Relaxed structures: AsSbSTe2

Biaxial strain was applied to a sheet of AsSbSTe2 in its plane. Positive strain is tensile. Only the atoms relaxed in the strained cells.

A sheet of AsSbSTe2, relaxed in LDA (Quantum ESPRESSO):
5
Lattice="3.9737 0 0 -1.9868 3.4413 0 0 0 19.6334" pbc="T T F"
Te 0 2.294 6.517
As 1.987 1.147 8.117
Te 0 0 9.949
Sb 0 2.294 12.025
S 1.987 1.147 13.361

A sheet of AsSbSTe2, +0.8% biaxial strain in its plane, relaxed in LDA (Quantum ESPRESSO):
5
Lattice="4.0051 0 0 -2.0025 3.4685 0 0 0 19.6334" pbc="T T F"
Te 0 2.312 6.543
As 2.003 1.156 8.13
Te 0 0 9.95
Sb 0 2.312 12.014
S 2.003 1.156 13.333

A sheet of AsSbSTe2, +1.6% biaxial strain in its plane, relaxed in LDA (Quantum ESPRESSO):
5
Lattice="4.0369 0 0 -2.0184 3.496 0 0 0 19.6334" pbc="T T F"
Te 0 2.331 6.568
As 2.018 1.165 8.144
Te 0 0 9.95
Sb 0 2.331 12.004
S 2.018 1.165 13.304

A sheet of AsSbSTe2, +3.2% biaxial strain in its plane, relaxed in LDA (Quantum ESPRESSO):
5
Lattice="4.1005 0 0 -2.0502 3.5511 0 0 0 19.6334" pbc="T T F"
Te 0 2.367 6.62
As 2.05 1.184 8.172
Te 0 0 9.952
Sb 0 2.367 11.983
S 2.05 1.184 13.242
